Crystal record: Hf2VW3 (P4/mmm)

This crystal was modelled from Ta2VMo3 (P4/mmm) by replacing Mo by W, then replacing Ta by Hf.

The geometry is from r2SCAN (our DFT code, 500 eV cutoff) under symmetry constraints. Values from the hybrid HSE06 (our DFT code), PBEsol (our DFT code) and the machine-learned potential MACE-MPA-0 follow a separate relaxation.

Computing times, on virtual CPUs of a shared AMD EPYC server
Method | k-points | One run
r2SCAN (our DFT code) | 12×12×4 | 58 s on 1 CPU
r2SCAN (VASP) | 12×12×4 | not given
PBEsol (our DFT code) | 12×12×4 | 42 s on 1 CPU
mBEEF (VASP) | 12×12×4 | not given
r2SCAN+SOC (our DFT code) | 12×12×4 | 55 s on 2 CPUs
HSE06 (our DFT code) | 10×10×3 | 37 s on 4 CPUs
MACE-MPA-0 | n/a | under 1 s on 1 CPU
PBEsol+DMFT (w2dynamics) | 12×12×4 | not given
One run is the wall time to compute the 6-atom cell from scratch, at fixed geometry with those k-points, plus any analysis of its bands, orbitals and charges, which differs between methods. DMFT's k-points and times are for primitive cells, which can have fewer atoms, and one run covers its bands and all the iterations of its loop.

HSE06 tends to make a metal's bands too wide and its moments too large, so a GGA is often nearer to measurement. The density of states is a broadened average over interpolated bands, and can be 20% or more from the value at the Fermi level itself.

Property | Method and value
Formation energy (eV/atom) | r2SCAN gives 0.169, HSE06 gives 0.233, PBEsol gives 0.138, MACE-MPA-0 gives 0.132
Volume per atom (Å³) | r2SCAN gives 17.06, HSE06 gives 17.11, PBEsol gives 16.67, MACE-MPA-0 gives 17.49
Bulk modulus (GPa) | PBEsol gives 202, MACE-MPA-0 gives 193
Density of states at E_F (states/eV per atom) | r2SCAN gives 1.25, HSE06 gives 1.02, PBEsol gives 1.29
Shear modulus (GPa) | PBEsol gives 50, MACE-MPA-0 gives 49
Debye temperature from elasticity (K) | PBEsol gives 233, MACE-MPA-0 gives 232
Highest phonon at Γ (cm⁻¹) | PBEsol gives 272, MACE-MPA-0 gives 210

It has no band gap in r2SCAN. It has none in HSE06 either. Dynamical mean-field theory (PBEsol+DMFT in w2dynamics; U = 4.9 eV and J = 0.64 eV on V d) describes the paramagnet at 600 K. Such results depend on U and J. The paramagnet is a Fermi liquid. It has a mass enhancement of 1.0 and no large unscreened d moment.

At 0 K, PBEsol finds no imaginary vibration at the zone centre. In r2SCAN it is unstable against its elements.

The crystal is tetragonal, P4/mmm (No. 123), with a = 3.208 Å, c = 9.947 Å. Its sites are V 1a (0, 0, 0); W 1d (1/2, 1/2, 1/2), 2h (1/2, 1/2, 0.144); Hf 2g (0, 0, 0.327).